Computed properties of Bi4O4SeTe (C2/m)

The starting structure is that of Bi2O2Se (I4/mmm), with 1/2 of the Se replaced by Te in one ordered arrangement.

How was it computed?
PBE: plane-wave DFT (VASP), gave the structure
MACE-MPA-0: machine-learned potential, relaxed for itself

Computing times, on virtual CPUs of a shared server
Method | k-points | One run
PBE (VASP) | 7×7×4 | 3.5 min on 4 CPUs
MACE-MPA-0 | n/a | under 1 s on 1 CPU
One run is the wall time to compute the 10-atom cell from scratch, at fixed geometry with those k-points, plus any analysis of its bands, orbitals and charges, which differs between methods.

Where are the atoms?
{"space_group": "C2/m (No. 12)", "abc_angstrom": [13.236, 3.976, 7.952], "angles": [90, 107.1, 90], "sites": [["O", "4i", 0.7519, 0, 0.1242], ["O", "4i", 0.2519, 0, 0.3746], ["Se", "2a", 0, 0, 0], ["Te", "2c", 0, 0, 0.5], ["Bi", "4i", 0.3519, 0, 0.1699], ["Bi", "4i", 0.6526, 0, 0.324]]}

What does the calculation predict?
Method | Formation energy (eV/atom) | Volume per atom (Å³) | Bulk modulus (GPa) | Highest TO phonon at Γ (cm⁻¹)
PBE | −0.932 | 20.00 | n/a | 400
MACE-MPA-0 | −1.064 | 19.82 | 86 | 412

It has no band gap in PBE.

What is known of its stability?
At 0 K, PBE finds a vibration that is very soft or unstable.